Relaxed structures: CdZn2STe2

Films of CdZn2STe2 with (11-20) faces were cut to different thicknesses. Each has the bulk's composition, and bare surfaces. Indices refer to the conventional cell of the ordered crystal (P3m1). The in-plane lattice was held at the bulk's, and all atoms relaxed.

The (11-20) surface of CdZn2STe2 (P3m1), 4.2 Å film, relaxed in HSE06:
12
Lattice="10.4641 0 0 0 7.4259 0 0 0 15.12" pbc="T T F"
Te 6.161 1.465 6.213
Te 9.653 6.355 6.207
S 2.896 3.867 6.48
Zn 8.534 1.072 7.204
Zn 5.028 3.582 7.231
Cd 1.737 5.937 7.213
Cd 1.737 2.224 7.907
Zn 8.534 4.785 7.916
Zn 5.028 7.295 7.889
S 2.896 0.154 8.64
Te 9.653 2.642 8.913
Te 6.161 5.178 8.907

The (11-20) surface of CdZn2STe2 (P3m1), 4.2 Å film, relaxed in PBEsol:
12
Lattice="10.3295 0 0 0 7.3395 0 0 0 15.12" pbc="T T F"
Te 6.078 1.441 6.215
Te 9.528 6.289 6.208
S 2.863 3.824 6.452
Zn 8.422 1.061 7.22
Zn 4.96 3.534 7.238
Cd 1.72 5.87 7.231
Cd 1.72 2.201 7.889
Zn 8.422 4.73 7.9
Zn 4.96 7.204 7.882
S 2.863 0.154 8.668
Te 9.528 2.619 8.912
Te 6.078 5.111 8.905

The (11-20) surface of CdZn2STe2 (P3m1), 4.2 Å film, relaxed in r2SCAN:
12
Lattice="10.4048 0 0 0 7.4055 0 0 0 15.12" pbc="T T F"
Te 6.121 1.457 6.219
Te 9.593 6.343 6.215
S 2.892 3.862 6.46
Zn 8.479 1.068 7.212
Zn 4.999 3.566 7.233
Cd 1.731 5.92 7.232
Cd 1.731 2.217 7.888
Zn 8.479 4.77 7.908
Zn 4.999 7.269 7.887
S 2.892 0.16 8.66
Te 9.593 2.64 8.905
Te 6.121 5.16 8.901

The (11-20) surface of CdZn2STe2 (P3m1), 6.4 Å film, relaxed in HSE06:
18
Lattice="10.4641 0 0 0 7.4259 0 0 0 17.2399" pbc="T T F"
Te 5.993 1.237 6.273
Te 9.58 6.198 6.264
S 2.789 3.769 6.477
Zn 8.496 1.039 6.892
Zn 4.995 3.532 6.909
Cd 1.795 6 6.909
S 2.837 0.129 8.62
Zn 5.21 0.209 8.62
Cd 2.031 2.588 8.62
Te 9.649 2.624 8.62
Te 6.159 5.123 8.62
Zn 8.841 5.186 8.62
Zn 8.496 1.039 10.347
Zn 4.995 3.532 10.331
Cd 1.795 6 10.331
S 2.789 3.769 10.763
Te 5.993 1.237 10.967
Te 9.58 6.198 10.976

The (11-20) surface of CdZn2STe2 (P3m1), 6.4 Å film, relaxed in PBEsol:
18
Lattice="10.3295 0 0 0 7.3395 0 0 0 17.2399" pbc="T T F"
Te 5.913 1.214 6.29
Te 9.445 6.122 6.279
S 2.75 3.712 6.469
Zn 8.383 1.022 6.947
Zn 4.925 3.479 6.96
Cd 1.763 5.917 6.962
S 2.816 0.143 8.62
Zn 5.158 0.222 8.62
Cd 2.025 2.577 8.62
Te 9.536 2.617 8.62
Te 6.085 5.076 8.62
Zn 8.733 5.147 8.62
Zn 8.383 1.022 10.293
Zn 4.925 3.479 10.28
Cd 1.763 5.917 10.278
S 2.75 3.712 10.771
Te 5.913 1.214 10.95
Te 9.445 6.122 10.961

The (11-20) surface of CdZn2STe2 (P3m1), 6.4 Å film, relaxed in r2SCAN:
18
Lattice="10.4048 0 0 0 7.4055 0 0 0 17.2399" pbc="T T F"
Te 5.959 1.235 6.28
Te 9.514 6.183 6.271
S 2.78 3.754 6.465
Zn 8.441 1.028 6.923
Zn 4.964 3.513 6.936
Cd 1.783 5.979 6.931
S 2.838 0.139 8.62
Zn 5.192 0.215 8.62
Cd 2.032 2.591 8.62
Te 9.593 2.623 8.62
Te 6.121 5.112 8.62
Zn 8.789 5.177 8.62
Zn 8.441 1.028 10.317
Zn 4.964 3.513 10.304
Cd 1.783 5.979 10.309
S 2.78 3.754 10.775
Te 5.959 1.235 10.96
Te 9.514 6.183 10.969

The (11-20) surface of CdZn2STe2 (P3m1), 8.5 Å film, relaxed in HSE06:
24
Lattice="10.4641 0 0 0 7.4259 0 0 0 19.3599" pbc="T T F"
Te 6.001 1.244 6.2
Te 9.583 6.199 6.192
S 2.783 3.776 6.461
Zn 8.469 0.988 6.962
Zn 4.972 3.492 6.969
Cd 1.738 5.957 7.053
Zn 5.164 0.133 8.447
Zn 8.755 5.087 8.429
Cd 2.001 2.521 8.491
S 2.817 0.088 8.7
Te 9.63 2.572 8.672
Te 6.104 5.073 8.678
Te 6.104 1.36 10.682
S 2.817 3.801 10.66
Te 9.63 6.285 10.688
Zn 8.755 1.374 10.931
Zn 5.164 3.846 10.913
Cd 2.001 6.234 10.868
Cd 1.738 2.244 12.307
Zn 8.469 4.701 12.398
Zn 4.972 7.205 12.391
S 2.783 0.063 12.899
Te 9.583 2.486 13.168
Te 6.001 4.957 13.16

The (11-20) surface of CdZn2STe2 (P3m1), 8.5 Å film, relaxed in PBEsol:
24
Lattice="10.3295 0 0 0 7.3395 0 0 0 19.3599" pbc="T T F"
Te 5.92 1.222 6.227
Te 9.452 6.123 6.22
S 2.743 3.723 6.464
Zn 8.353 0.966 7.021
Zn 4.898 3.436 7.026
Cd 1.707 5.873 7.122
Zn 8.646 5.04 8.445
Zn 5.112 0.14 8.463
Cd 1.984 2.504 8.505
S 2.793 0.098 8.721
Te 9.507 2.554 8.691
Te 6.027 5.018 8.696
S 2.793 3.768 10.639
Te 6.027 1.348 10.664
Te 9.507 6.224 10.669
Zn 8.646 1.37 10.915
Zn 5.112 3.81 10.897
Cd 1.984 6.174 10.855
Cd 1.707 2.203 12.238
Zn 8.353 4.636 12.338
Zn 4.898 7.105 12.334
S 2.743 0.053 12.896
Te 9.452 2.453 13.14
Te 5.92 4.892 13.133

The (11-20) surface of CdZn2STe2 (P3m1), 8.5 Å film, relaxed in r2SCAN:
24
Lattice="10.4048 0 0 0 7.4055 0 0 0 19.3599" pbc="T T F"
Te 5.961 1.24 6.215
Te 9.517 6.182 6.206
S 2.775 3.764 6.446
Zn 8.411 0.976 6.99
Zn 4.939 3.472 6.992
Cd 1.725 5.932 7.085
Zn 8.706 5.078 8.44
Zn 5.146 0.138 8.461
Cd 1.998 2.521 8.488
S 2.814 0.095 8.713
Te 9.571 2.569 8.671
Te 6.068 5.061 8.677
S 2.814 3.797 10.647
Te 6.068 1.358 10.683
Te 9.571 6.272 10.689
Zn 8.706 1.375 10.92
Zn 5.146 3.841 10.899
Cd 1.998 6.224 10.872
Cd 1.725 2.229 12.275
Zn 8.411 4.678 12.37
Zn 4.939 7.175 12.368
S 2.775 0.061 12.913
Te 5.961 4.942 13.145
Te 9.517 2.48 13.153
